Computed properties of SiGe4C (Cm)

SiGe4C was derived from SnGe4C (Cm; itself made from Ge by substitution) by replacing Sn by Si.

How was it computed?
VASP relaxed the cell in PBEsol, with PBE PAW potentials (C, Si, Ge_d), a 520 eV cutoff, Gaussian smearing of 0.1 eV. A copy was also relaxed with the machine-learned potential PET-OMat-S and r2SCAN (VASP).

Computing times, on virtual CPUs of a shared server
Method | k-points | One run
PBEsol (VASP) | 8×5×8 | 2.4 min on 8 CPUs
r2SCAN (VASP) | 8×5×8 | 2.4 min on 8 CPUs
PET-OMat-S | n/a | under 1 s on 1 CPU
One run is the wall time to compute the 12-atom cell from scratch, at fixed geometry with those k-points, plus any analysis of its bands, orbitals and charges, which differs between methods.

A machine-learned potential finds that this structure, once disturbed, distorts and gains at least 33 meV per atom. The density of states is a broadened average over interpolated bands, and can be 20% or more from the value at the Fermi level itself. The formation energy's elemental references include diamond-cubic C.

Where are the atoms?
The crystal is monoclinic, Cm (No. 8), with a = 19.586 Å, b = 3.572 Å, c = 6.847 Å, β = 110.3°. Its sites are C 2a (0.3361, 0, 0.706), 2a (0.8374, 0, 0.084); Ge 2a (0.0003, 0, 0.025), 2a (0.4440, 0, 0.787), 2a (0.8083, 0, 0.530), 2a (0.6763, 0, 0.358), 2a (0.1310, 0, 0.119), 2a (0.4820, 0, 0.487), 2a (0.1768, 0, 0.838), 2a (0.6155, 0, 0.609); Si 2a (0.9340, 0, 0.258), 2a (0.3082, 0, 0.950).

What is known of its stability?
At 0 K, PET-OMat-S finds no imaginary vibration in a supercell of 24 atoms. In PBEsol it is unstable against its elements.

What does the calculation predict?
Property | PBEsol | PET-OMat-S | r2SCAN
Formation energy (eV/atom) | 0.362 | 0.360 | n/a
Volume per atom (Å³) | 18.72 | 19.53 | 18.92
Bulk modulus (GPa) | n/a | 62 | n/a
Density of states within 0.4 eV of E_F (states/eV per atom) | 0.26 | n/a | 0.21

It has no band gap in PBEsol, and the states at the Fermi level are mainly Ge p and C p.